Relaxed structures: H4MgCdO4

In H4MgCdO4, every Cd atom was replaced by Ca or Zn. Each began in the structure of H4MgCdO4, and the atoms and the lattice relaxed within its symmetry.

H4MgCdO4 (C2/m), relaxed in LDA+U (our DFT code):
{"group": "C2/m", "cell": {"a": 10.539, "b": 3.254, "c": 5.735, "beta": 122.53}, "sites": [["Cd", "2d", 0, 0.5, 0.5], ["H", "4i", 0.2282, 0.5, 0.3846], ["H", "4i", 0.2312, 0, 0.9061], ["Mg", "2a", 0, 0, 0], ["O", "4i", 0.1187, 0.5, 0.2622], ["O", "4i", 0.1213, 0, 0.8146]]}

H4CaMgO4 (C2/m), unstable to distortion according to a learned potential, relaxed in LDA+U (our DFT code):
{"group": "C2/m", "cell": {"a": 10.651, "b": 3.286, "c": 5.752, "beta": 121.1}, "sites": [["Ca", "2d", 0, 0.5, 0.5], ["H", "4i", 0.2216, 0.5, 0.351], ["H", "4i", 0.2301, 0, 0.9276], ["Mg", "2a", 0, 0, 0], ["O", "4i", 0.1147, 0.5, 0.2565], ["O", "4i", 0.1231, 0, 0.8109]]}

H4CaMgO4 (C2/m), unstable to distortion according to a learned potential, relaxed in r2SCAN+D3(BJ) (our DFT code):
{"group": "C2/m", "cell": {"a": 10.982, "b": 3.334, "c": 5.844, "beta": 120.89}, "sites": [["Ca", "2d", 0, 0.5, 0.5], ["H", "4i", 0.2141, 0.5, 0.3446], ["H", "4i", 0.2204, 0, 0.9213], ["Mg", "2a", 0, 0, 0], ["O", "4i", 0.1123, 0.5, 0.2545], ["O", "4i", 0.1188, 0, 0.8099]]}

H4MgZnO4 (C2/m), relaxed in LDA+U (our DFT code):
{"group": "C2/m", "cell": {"a": 10.336, "b": 3.117, "c": 5.396, "beta": 121.3}, "sites": [["H", "4i", 0.2267, 0, 0.5703], ["H", "4i", 0.2286, 0.5, 0.0521], ["Mg", "2a", 0, 0, 0], ["O", "4i", 0.1161, 0, 0.445], ["O", "4i", 0.1184, 0.5, 0.9577], ["Zn", "2d", 0, 0.5, 0.5]]}

H4MgZnO4 (C2/m), relaxed in r2SCAN+D3(BJ) (our DFT code):
{"group": "C2/m", "cell": {"a": 10.638, "b": 3.149, "c": 5.456, "beta": 120.7}, "sites": [["H", "4i", 0.2178, 0, 0.5593], ["H", "4i", 0.2189, 0.5, 0.0444], ["Mg", "2a", 0, 0, 0], ["O", "4i", 0.1129, 0, 0.4419], ["O", "4i", 0.1142, 0.5, 0.9529], ["Zn", "2d", 0, 0.5, 0.5]]}

H4MgZnO4 (C2/m), held on the lattice of H4MgCdO4, relaxed in PBE+D3(BJ) (VASP):
{"group": "C2/m", "cell": {"a": 10.855, "b": 3.323, "c": 5.875, "beta": 122.26}, "sites": [["H", "4i", 0.2131, 0, 0.8675], ["H", "4i", 0.2167, 0.5, 0.3859], ["Mg", "2a", 0, 0, 0], ["O", "4i", 0.1072, 0, 0.7762], ["O", "4i", 0.111, 0.5, 0.2672], ["Zn", "2d", 0, 0.5, 0.5]]}

H4MgZnO4 (C2/m), held on the lattice of H4MgCdO4, relaxed in LDA+U (our DFT code):
{"group": "C2/m", "cell": {"a": 10.539, "b": 3.254, "c": 5.735, "beta": 122.53}, "sites": [["H", "4i", 0.22, 0, 0.8734], ["H", "4i", 0.2233, 0.5, 0.3958], ["Mg", "2a", 0, 0, 0], ["O", "4i", 0.11, 0, 0.7778], ["O", "4i", 0.1136, 0.5, 0.2733], ["Zn", "2d", 0, 0.5, 0.5]]}

H4MgZnO4 (C2/m), held on the lattice of H4MgCdO4, relaxed in r2SCAN+D3(BJ) (our DFT code):
{"group": "C2/m", "cell": {"a": 10.826, "b": 3.292, "c": 5.82, "beta": 121.98}, "sites": [["H", "4i", 0.2116, 0, 0.8662], ["H", "4i", 0.2145, 0.5, 0.3844], ["Mg", "2a", 0, 0, 0], ["O", "4i", 0.1068, 0, 0.7741], ["O", "4i", 0.11, 0.5, 0.269], ["Zn", "2d", 0, 0.5, 0.5]]}
